Tetragonal MgY2GaO from first principles

This crystal was modelled from CaY2AlO (P4/mmm) by replacing Al by Ga, then replacing Ca by Mg.

r2SCAN: meta-GGA DFT (our DFT code), gave the structure
HSE06: hybrid DFT (our DFT code), at the r2SCAN geometry
PBEsol: plane-wave DFT (our DFT code), relaxed for itself
MACE-MPA-0: machine-learned potential, relaxed for itself

Computing times, on virtual CPUs of a shared AMD EPYC server
Method | k-points | One run
r2SCAN (our DFT code) | 8×8×8 | 36 s on 1 CPU
r2SCAN (VASP) | 8×8×8 | not given
PBEsol (our DFT code) | 8×8×8 | 28 s on 1 CPU
r2SCAN-L (VASP) | 8×8×8 | not given
r2SCAN (our DFT code, second run) | 8×8×8 | 22 s on 1 CPU
HSE06 (our DFT code) | 7×7×7 | 60 s on 4 CPUs
HISS (our DFT code) | 7×7×7 | 63 s on 4 CPUs
MACE-MPA-0 | n/a | under 1 s on 1 CPU
One run is the wall time to compute the 5-atom cell from scratch, at fixed geometry with those k-points, plus any analysis of its bands, orbitals and charges, which differs between methods.

HSE06 tends to make a metal's bands too wide and its moments too large, so a GGA is often nearer to measurement. The density of states is a broadened average over interpolated bands, and can be 20% or more from the value at the Fermi level itself.

data_MgY2GaO
_symmetry_space_group_name_H-M 'P4/mmm'
_symmetry_Int_Tables_number 123
_cell_length_a 4.759
_cell_length_b 4.759
_cell_length_c 4.197
_cell_angle_alpha 90
_cell_angle_beta 90
_cell_angle_gamma 90
loop_
_atom_site_label
_atom_site_fract_x
_atom_site_fract_y
_atom_site_fract_z
O1 0 0 0.5
Ga1 0.5 0.5 0
Mg1 0 0 0
Y1 0 0.5 0.5

Property | Method and value
Formation energy (eV/atom) | r2SCAN gives −1.463, PBEsol gives −1.393, MACE-MPA-0 gives −1.450
Volume per atom (Å³) | r2SCAN gives 19.01, PBEsol gives 18.60, MACE-MPA-0 gives 19.17
Bulk modulus (GPa) | PBEsol gives 86, MACE-MPA-0 gives 83
Density of states at E_F (states/eV per atom) | r2SCAN gives 0.60, HSE06 gives 0.52, PBEsol gives 0.63
Shear modulus (GPa) | PBEsol gives 52, MACE-MPA-0 gives 52
Debye temperature from elasticity (K) | PBEsol gives 398, MACE-MPA-0 gives 397

It has no band gap in r2SCAN, and the states at the Fermi level are mainly Y d. It has none in HSE06 or HISS either.

At 0 K, PBEsol finds no imaginary vibration at the zone centre, though MACE-MPA-0 finds a vibration that is very soft or unstable.